Relaxed structures: In3GaN4

One point defect at a time was put into In3GaN4: In-on-Ga antisite; In vacancy; Ga-on-In antisite. The perfect cell has 32 atoms. Its lattice was held, and the atoms relaxed.

A neutral In-on-Ga antisite in In3GaN4 (P-43m), 32-atom cell, relaxed in PBEsol (VASP):
{"group": "I-43m", "cell": {"a": 9.727}, "sites": [["Ga", "6b", 0, 0, 0.5], ["In", "2a", 0, 0, 0], ["In", "24g", 0.0006, 0.2528, 0.2528], ["N", "8c", 0.1273, 0.1273, 0.8727], ["N", "24g", 0.1159, 0.1159, 0.3824]]}

A neutral In vacancy in In3GaN4 (P-43m), 32-atom cell, spin-polarized, relaxed in PBEsol (VASP):
{"group": "I-42m", "cell": {"a": 9.727, "c": 9.727}, "sites": [["Ga", "8i", 0.2461, 0.2461, 0.4971], ["In", "2b", 0, 0, 0.5], ["In", "4c", 0, 0.5, 0], ["In", "16j", 0.0028, 0.2482, 0.7552], ["N", "8i", 0.131, 0.131, 0.6192], ["N", "8i", 0.1454, 0.1454, 0.1227], ["N", "16j", 0.1296, 0.3646, 0.3819]]}

A neutral Ga-on-In antisite in In3GaN4 (P-43m), 32-atom cell, relaxed in PBEsol (VASP):
{"group": "I-42m", "cell": {"a": 9.727, "c": 9.727}, "sites": [["Ga", "2a", 0, 0, 0], ["Ga", "8i", 0.2472, 0.2472, 0.9988], ["In", "2b", 0, 0, 0.5], ["In", "4c", 0, 0.5, 0], ["In", "16j", 0.0001, 0.2474, 0.2479], ["N", "8i", 0.1229, 0.1229, 0.1084], ["N", "8i", 0.1347, 0.1347, 0.6163], ["N", "16j", 0.1323, 0.3664, 0.3814]]}
